Relaxed structures: NaCu4S4

In NaCu4S4, every Na atom was replaced by Li or Ag. Each began in the structure of NaCu4S4, and the atoms and the lattice relaxed within its symmetry.

NaCu4S4 (P-3m1), relaxed in AM05 (SIESTA):
{"group": "P-3m1", "cell": {"a": 3.771, "c": 11.942}, "sites": [["Cu", "2d", "1/3", "2/3", 0.3012], ["Cu", "2d", "1/3", "2/3", 0.8509], ["Na", "1b", 0, 0, 0.5], ["S", "2c", 0, 0, 0.0889], ["S", "2d", "1/3", "2/3", 0.6577]]}

LiCu4S4 (P-3m1), relaxed in PBEsol (VASP):
{"group": "P-3m1", "cell": {"a": 3.745, "c": 11.404}, "sites": [["Cu", "2d", "1/3", "2/3", 0.3256], ["Cu", "2d", "1/3", "2/3", 0.8427], ["Li", "1b", 0, 0, 0.5], ["S", "2c", 0, 0, 0.0921], ["S", "2d", "1/3", "2/3", 0.6405]]}

LiCu4S4 (P-3m1), relaxed in AM05 (SIESTA):
{"group": "P-3m1", "cell": {"a": 3.748, "c": 11.338}, "sites": [["Cu", "2d", "1/3", "2/3", 0.3163], ["Cu", "2d", "1/3", "2/3", 0.8411], ["Li", "1b", 0, 0, 0.5], ["S", "2c", 0, 0, 0.0936], ["S", "2d", "1/3", "2/3", 0.6373]]}

AgCu4S4 (P-3m1), relaxed in PBEsol (VASP):
{"group": "P-3m1", "cell": {"a": 3.776, "c": 11.922}, "sites": [["Ag", "1b", 0, 0, 0.5], ["Cu", "2d", "1/3", "2/3", 0.3573], ["Cu", "2d", "1/3", "2/3", 0.8563], ["S", "2c", 0, 0, 0.0882], ["S", "2d", "1/3", "2/3", 0.6647]]}

AgCu4S4 (P-3m1), relaxed in AM05 (SIESTA):
{"group": "P-3m1", "cell": {"a": 3.794, "c": 11.877}, "sites": [["Ag", "1b", 0, 0, 0.5], ["Cu", "2d", "1/3", "2/3", 0.3592], ["Cu", "2d", "1/3", "2/3", 0.856], ["S", "2c", 0, 0, 0.0892], ["S", "2d", "1/3", "2/3", 0.6635]]}
